Relaxed structures: Cd4HgS5

Films of Cd4HgS5 with (11-20) faces were cut to different thicknesses. Each has the bulk's composition, and bare surfaces. Indices refer to the conventional cell of the ordered crystal (R3m). On the cubic axes of the simpler crystal in which Cd and Hg aren't told apart, (11-20) is of the type {110}. The in-plane lattice was held at the bulk's, and all atoms relaxed.

The (11-20) surface of Cd4HgS5 (R3m), 4.1 Å film, relaxed in r2SCAN (VASP):
20
Lattice="17.1699 0 0 -1.0125 7.1506 0 0 0 15.0672" pbc="T T F"
S 11.256 0.207 6.333
S 4.21 1.545 6.272
S 14.291 3.08 6.327
S 7.204 4.488 6.326
S 0.134 5.992 6.315
Cd 13.482 0.897 7.187
Cd 6.408 2.294 7.166
Cd 16.515 3.802 7.169
Cd 9.432 5.171 7.18
Hg 2.401 6.487 7.227
Hg 2.907 2.912 7.84
Cd 17.021 0.227 7.898
Cd 9.938 1.596 7.888
Cd 12.976 4.473 7.88
Cd 5.901 5.87 7.901
S 7.71 0.912 8.741
S 10.75 3.783 8.734
S 13.785 6.656 8.74
S 0.64 2.417 8.752
S 3.704 5.12 8.795

The (11-20) surface of Cd4HgS5 (R3m), 4.1 Å film, relaxed in PBEsol (VASP):
20
Lattice="17.0233 0 0 -1.0039 7.0896 0 0 0 15.0672" pbc="T T F"
S 11.155 0.209 6.325
S 4.174 1.547 6.277
S 14.161 3.054 6.323
S 7.145 4.452 6.32
S 0.133 5.923 6.317
Cd 13.365 0.886 7.191
Cd 6.362 2.275 7.173
Cd 16.371 3.751 7.178
Cd 9.355 5.128 7.186
Hg 2.382 6.449 7.219
Hg 2.884 2.905 7.849
Cd 16.873 0.206 7.889
Cd 9.857 1.583 7.881
Cd 12.863 4.431 7.876
Cd 5.86 5.82 7.895
S 7.647 0.907 8.748
S 0.635 2.379 8.75
S 10.654 3.754 8.742
S 13.659 6.599 8.745
S 3.672 5.092 8.79

The (11-20) surface of Cd4HgS5 (R3m), 6.2 Å film, relaxed in r2SCAN (VASP):
30
Lattice="17.1699 0 0 -1.0125 7.1506 0 0 0 17.1343" pbc="T T F"
S 4.088 1.784 6.301
S 11.12 0.339 6.36
S 14.175 3.188 6.366
S 7.09 4.63 6.364
S -0.033 6.025 6.356
Cd 6.448 2.302 6.849
Cd 13.472 0.877 6.856
Cd 16.54 3.683 6.882
Cd 9.442 5.17 6.864
Hg 2.294 6.651 6.853
S 7.688 0.948 8.567
Cd 10.24 1.286 8.567
S 0.671 2.355 8.567
Hg 3.318 2.697 8.567
S 10.72 3.815 8.567
Cd 13.276 4.135 8.567
S 3.631 5.279 8.567
Cd 6.174 5.569 8.567
S 13.724 6.67 8.567
Cd -0.898 6.997 8.567
Cd 13.472 0.877 10.278
Cd 6.448 2.302 10.285
Cd 16.54 3.683 10.252
Cd 9.442 5.17 10.27
Hg 2.294 6.651 10.281
S 11.12 0.339 10.774
S 4.088 1.784 10.834
S 14.175 3.188 10.768
S 7.09 4.63 10.77
S -0.033 6.025 10.779

The (11-20) surface of Cd4HgS5 (R3m), 6.2 Å film, relaxed in PBEsol (VASP):
30
Lattice="17.0233 0 0 -1.0039 7.0896 0 0 0 17.1343" pbc="T T F"
S 4.047 1.769 6.313
S 11.021 0.341 6.364
S 14.047 3.167 6.37
S 7.026 4.597 6.367
S -0.029 5.979 6.362
Cd 13.354 0.875 6.887
Cd 6.384 2.291 6.881
Cd 16.389 3.661 6.912
Cd 9.359 5.13 6.894
Hg 2.287 6.586 6.882
S 7.627 0.935 8.567
Cd 10.159 1.265 8.567
S 0.667 2.328 8.567
Hg 3.275 2.665 8.567
S 10.634 3.775 8.567
Cd 13.169 4.091 8.567
S 3.611 5.22 8.567
Cd 6.137 5.513 8.567
S 13.615 6.606 8.567
Cd -0.88 6.925 8.567
Cd 13.354 0.875 10.247
Cd 16.389 3.661 10.222
Cd 9.359 5.13 10.241
Cd 6.384 2.291 10.253
Hg 2.287 6.586 10.252
S 11.021 0.341 10.77
S 4.047 1.769 10.822
S 14.047 3.167 10.764
S 7.026 4.597 10.767
S -0.029 5.979 10.772

The (11-20) surface of Cd4HgS5 (R3m), 8.3 Å film, relaxed in r2SCAN (VASP):
40
Lattice="17.1699 0 0 -1.0125 7.1506 0 0 0 19.2015" pbc="T T F"
S 4.133 1.632 6.208
S 11.146 0.311 6.318
S 14.143 3.199 6.309
S 7.099 4.579 6.307
S 0.027 6.078 6.33
Cd 13.447 0.924 6.992
Cd 6.4 2.308 6.988
Cd 16.439 3.809 6.981
Cd 9.398 5.196 6.983
Hg 2.337 6.563 7.103
Hg 3.092 2.888 8.063
Cd 10.166 1.349 8.387
Cd 13.189 4.239 8.391
Cd 6.116 5.62 8.37
Cd -0.921 7.129 8.411
S 0.591 2.472 8.625
S 7.655 0.959 8.664
S 10.676 3.845 8.653
S 13.723 6.73 8.66
S 3.627 5.25 8.765
S 4.133 1.675 10.436
S 11.182 0.27 10.548
S 14.229 3.155 10.542
S 7.149 4.534 10.537
S 0.085 6.047 10.576
Cd 13.695 0.664 10.81
Cd 6.623 2.044 10.831
Cd -0.415 3.554 10.791
Cd 9.66 4.925 10.815
Hg 2.586 6.463 11.138
Hg 2.844 2.988 12.098
Cd 16.945 0.234 12.22
Cd 9.904 1.621 12.219
Cd 12.94 4.499 12.209
Cd 5.893 5.883 12.213
S 7.605 1.004 12.894
S 0.533 2.502 12.871
S 10.64 3.886 12.884
S 13.637 6.774 12.892
S 3.627 5.207 12.993

The (11-20) surface of Cd4HgS5 (R3m), 8.3 Å film, relaxed in PBEsol (VASP):
40
Lattice="17.0233 0 0 -1.0039 7.0896 0 0 0 19.2015" pbc="T T F"
S 4.087 1.659 6.244
S 11.045 0.315 6.332
S 14.026 3.166 6.326
S 7.037 4.557 6.321
S 0.019 6.01 6.338
Cd 13.325 0.916 7.028
Cd 6.341 2.308 7.023
Cd 16.304 3.763 7.023
Cd 9.316 5.159 7.021
Hg 2.312 6.535 7.086
Hg 3.076 2.824 8.179
Cd 10.087 1.334 8.399
Cd 13.084 4.188 8.402
Cd 6.073 5.58 8.382
Cd -0.917 7.041 8.413
S 0.584 2.424 8.648
S 7.593 0.961 8.675
S 10.59 3.81 8.663
S 3.594 5.227 8.746
S 13.603 6.66 8.668
S 11.092 0.265 10.538
S 4.096 1.682 10.455
S 14.105 3.116 10.533
S 7.091 4.505 10.526
S 0.082 5.969 10.554
Cd 13.586 0.644 10.8
Cd 6.575 2.036 10.819
Cd -0.415 3.496 10.789
Cd 9.585 4.879 10.802
Hg 2.574 6.369 11.022
Hg 2.814 2.991 12.115
Cd 16.806 0.218 12.179
Cd 9.818 1.614 12.181
Cd 12.823 4.46 12.174
Cd 5.839 5.853 12.178
S 7.539 1.013 12.88
S 0.521 2.465 12.864
S 10.543 3.86 12.87
S 13.524 6.711 12.875
S 3.585 5.204 12.957
